Relaxed structures: MgAu2F12

Hydrostatic pressure was applied to MgAu2F12. The atoms and the lattice relaxed at each pressure.

MgAu2F12 (P-4m2), unstable to distortion according to a learned potential, relaxed in r2SCAN+D3(BJ) (VASP):
{"group": "P-4m2", "cell": {"a": 5.928, "c": 6.413}, "sites": [["Au", "2g", 0, 0.5, 0.2178], ["F", "2g", 0, 0.5, 0.5147], ["F", "2g", 0, 0.5, 0.9193], ["F", "8l", 0.2014, 0.2439, 0.2047], ["Mg", "1a", 0, 0, 0]]}

MgAu2F12 (P-4m2), unstable to distortion according to a learned potential, relaxed in rev-vdW-DF2 (VASP):
{"group": "P-4m2", "cell": {"a": 5.979, "c": 6.514}, "sites": [["Au", "2g", 0, 0.5, 0.2163], ["F", "2g", 0, 0.5, 0.5108], ["F", "2g", 0, 0.5, 0.9198], ["F", "8l", 0.2018, 0.2441, 0.2033], ["Mg", "1a", 0, 0, 0]]}

MgAu2F12 (P-4m2), unstable to distortion according to a learned potential, relaxed in LDA (SIESTA):
{"group": "P-4m2", "cell": {"a": 5.822, "c": 6.161}, "sites": [["Au", "2g", 0, 0.5, 0.2243], ["F", "2g", 0, 0.5, 0.5326], ["F", "2g", 0, 0.5, 0.9126], ["F", "8l", 0.2063, 0.239, 0.2098], ["Mg", "1a", 0, 0, 0]]}

MgAu2F12 (P-4m2), at 0.5 GPa, relaxed in r2SCAN+D3(BJ) (VASP):
{"group": "P-4m2", "cell": {"a": 5.9, "c": 6.347}, "sites": [["Au", "2g", 0, 0.5, 0.2211], ["F", "2g", 0, 0.5, 0.5208], ["F", "2g", 0, 0.5, 0.9199], ["F", "8l", 0.2024, 0.243, 0.2076], ["Mg", "1a", 0, 0, 0]]}

MgAu2F12 (P-4m2), at 0.5 GPa, relaxed in rev-vdW-DF2 (VASP):
{"group": "P-4m2", "cell": {"a": 5.948, "c": 6.44}, "sites": [["Au", "2g", 0, 0.5, 0.2199], ["F", "2g", 0, 0.5, 0.5175], ["F", "2g", 0, 0.5, 0.9203], ["F", "8l", 0.2028, 0.2431, 0.2064], ["Mg", "1a", 0, 0, 0]]}

MgAu2F12 (P-4m2), at 0.5 GPa, relaxed in LDA (SIESTA):
{"group": "P-4m2", "cell": {"a": 5.798, "c": 6.132}, "sites": [["Au", "2g", 0, 0.5, 0.2269], ["F", "2g", 0, 0.5, 0.5364], ["F", "2g", 0, 0.5, 0.9141], ["F", "8l", 0.2072, 0.2382, 0.2118], ["Mg", "1a", 0, 0, 0]]}

MgAu2F12 (P-4m2), at 1 GPa, relaxed in r2SCAN+D3(BJ) (VASP):
{"group": "P-4m2", "cell": {"a": 5.875, "c": 6.299}, "sites": [["Au", "2g", 0, 0.5, 0.2237], ["F", "2g", 0, 0.5, 0.5254], ["F", "2g", 0, 0.5, 0.9206], ["F", "8l", 0.2032, 0.2422, 0.2099], ["Mg", "1a", 0, 0, 0]]}

MgAu2F12 (P-4m2), at 1 GPa, relaxed in rev-vdW-DF2 (VASP):
{"group": "P-4m2", "cell": {"a": 5.92, "c": 6.382}, "sites": [["Au", "2g", 0, 0.5, 0.2229], ["F", "2g", 0, 0.5, 0.5229], ["F", "2g", 0, 0.5, 0.921], ["F", "8l", 0.2038, 0.2422, 0.2091], ["Mg", "1a", 0, 0, 0]]}

MgAu2F12 (P-4m2), at 1 GPa, relaxed in LDA (SIESTA):
{"group": "P-4m2", "cell": {"a": 5.775, "c": 6.109}, "sites": [["Au", "2g", 0, 0.5, 0.229], ["F", "2g", 0, 0.5, 0.5393], ["F", "2g", 0, 0.5, 0.9153], ["F", "8l", 0.208, 0.2375, 0.2134], ["Mg", "1a", 0, 0, 0]]}

MgAu2F12 (P-4m2), at 1.5 GPa, relaxed in r2SCAN+D3(BJ) (VASP):
{"group": "P-4m2", "cell": {"a": 5.851, "c": 6.261}, "sites": [["Au", "2g", 0, 0.5, 0.2262], ["F", "2g", 0, 0.5, 0.5295], ["F", "2g", 0, 0.5, 0.9215], ["F", "8l", 0.204, 0.2414, 0.2119], ["Mg", "1a", 0, 0, 0]]}

MgAu2F12 (P-4m2), at 1.5 GPa, relaxed in rev-vdW-DF2 (VASP):
{"group": "P-4m2", "cell": {"a": 5.894, "c": 6.339}, "sites": [["Au", "2g", 0, 0.5, 0.2254], ["F", "2g", 0, 0.5, 0.5271], ["F", "2g", 0, 0.5, 0.9217], ["F", "8l", 0.2047, 0.2414, 0.2112], ["Mg", "1a", 0, 0, 0]]}

MgAu2F12 (P-4m2), at 1.5 GPa, relaxed in LDA (SIESTA):
{"group": "P-4m2", "cell": {"a": 5.756, "c": 6.089}, "sites": [["Au", "2g", 0, 0.5, 0.2308], ["F", "2g", 0, 0.5, 0.542], ["F", "2g", 0, 0.5, 0.9164], ["F", "8l", 0.2087, 0.2369, 0.2148], ["Mg", "1a", 0, 0, 0]]}

MgAu2F12 (P-4m2), at 2 GPa, relaxed in r2SCAN+D3(BJ) (VASP):
{"group": "P-4m2", "cell": {"a": 5.828, "c": 6.231}, "sites": [["Au", "2g", 0, 0.5, 0.2281], ["F", "2g", 0, 0.5, 0.5325], ["F", "2g", 0, 0.5, 0.9222], ["F", "8l", 0.2048, 0.2407, 0.2135], ["Mg", "1a", 0, 0, 0]]}

MgAu2F12 (P-4m2), at 2 GPa, relaxed in rev-vdW-DF2 (VASP):
{"group": "P-4m2", "cell": {"a": 5.87, "c": 6.303}, "sites": [["Au", "2g", 0, 0.5, 0.2275], ["F", "2g", 0, 0.5, 0.5306], ["F", "2g", 0, 0.5, 0.9224], ["F", "8l", 0.2055, 0.2407, 0.2129], ["Mg", "1a", 0, 0, 0]]}

MgAu2F12 (P-4m2), at 2 GPa, relaxed in LDA (SIESTA):
{"group": "P-4m2", "cell": {"a": 5.738, "c": 6.07}, "sites": [["Au", "2g", 0, 0.5, 0.2325], ["F", "2g", 0, 0.5, 0.5444], ["F", "2g", 0, 0.5, 0.9174], ["F", "8l", 0.2094, 0.2363, 0.2162], ["Mg", "1a", 0, 0, 0]]}
